Monoclinic Mg2VFe3O8 from first principles

The starting structure is that of Zn2CrFe3O8 (R-3m), with Cr replaced by V, and Zn replaced by Mg.

Method
VASP relaxed the atoms and the lattice in PBE+U, with PBE PAW potentials (O, Mg, V_pv, Fe_pv), a 520 eV cutoff, Gaussian smearing of 0.05 eV, U = 3.25 eV on V d, U = 5.3 eV on Fe d and 5×5×5 k-points along the computed cell's own vectors. r2SCAN was run once at that geometry, with no U, from the same starting spins. The spins are collinear and spin–orbit coupling is left out, so no moment has an orbital part. An atom's moment is the part within a sphere round it, so the atoms' moments needn't add up to the cell's. In a test, such moments on V to Ni lay typically 0.2 to 0.4 μB from measured ordered moments. In a test, a search of spin orders like the one below ended with antiparallel spins for three in four known antiferromagnets, and with parallel ones for seven in eight ferromagnets.

Computing times, on virtual CPUs of a shared Intel Xeon server
Method | k-points | Work | Runs | Total CPU time
PBE+U (VASP) | 5×5×5 | 1 cell of 14 atoms, relaxed | 8 | 3.9 h
r2SCAN (VASP) | 5×5×5 | 1 cell of 14 atoms, fixed geometry | 1 | 48 min
A total includes any relaxation, mostly from another method's geometry, and further runs for band edges, spin states, other properties or references, whose cells and meshes can differ.

The relaxed crystal lies within 0.1 Å of the higher symmetry R-3m. In a test of crystals so near a higher symmetry, about one in twenty had stopped over 1 meV per atom short of its minimum. The PBE+U formation energy is against the pure elements, each relaxed by the same method but with no U on V or Fe. It includes the fitted corrections of Wang et al. (2021) that the Materials Project uses: −0.687 eV for each O, −1.700 eV for each V and −2.256 eV for each Fe. In a test on known compounds, such values lay typically 0.05 eV per atom from measured enthalpies, and over 0.18 in one case of ten. It doesn't show whether the crystal is stable against other compounds.

Results
Property | Method and value
Net spin moment of the 14-atom cell | PBE+U gives 3.00 μB, r2SCAN gives 3.00 μB
Formation energy | PBE+U gives −2.270 eV/atom
Volume | PBE+U gives 11.13 Å³ per atom

In PBE+U the state given has antiparallel spins that don't cancel, and a gap at the computed k-points. Its spins started with sizes of 3 μB on V and 5 μB on Fe. The crystal was first relaxed from a start with parallel spins, and two other patterns of signs were then tried at that geometry. The lower lay 177 meV per atom of Fe or V below the first state, so it was relaxed in its turn and is the one given. The first had parallel spins, with a net moment of 17.00 μB for this cell. An order that wasn't tried may lie lower. The relaxation kept the symmetry of the atoms and their starting spins. Any distortions of under 0.02 Å were then averaged out. The crystal started in the space group R-3m and ended in C2/m. That change may belong to this one state at 0 K, and need not be seen in a sample.

Structure
The crystal is monoclinic, C2/m (No. 12), with a = 10.464 Å, b = 6.022 Å, c = 6.037 Å, β = 125.0°. These and the sites are of the conventional cell, and the computed one has 14 atoms.

Element | Site | Position | Spin moment in PBE+U (μB) | Spin moment in r2SCAN (μB)
O | 4i | 0.2385, 0, 0.7581 | 0.09 | 0.10
O | 4i | 0.2424, 0, 0.2210 | 0.17 | 0.20
O | 8j | 0.0095, 0.2296, 0.7603 | 0.00 | 0.00
Mg | 4i | 0.3743, 0, 0.6236 | 0.00 | 0.00
V | 2a | 0, 0, 0 | −1.86 | −1.71
Fe | 2c | 0, 0, 1/2 | −4.30 | −4.11
Fe | 4e | 1/4, 1/4, 0 | 4.29 | 4.10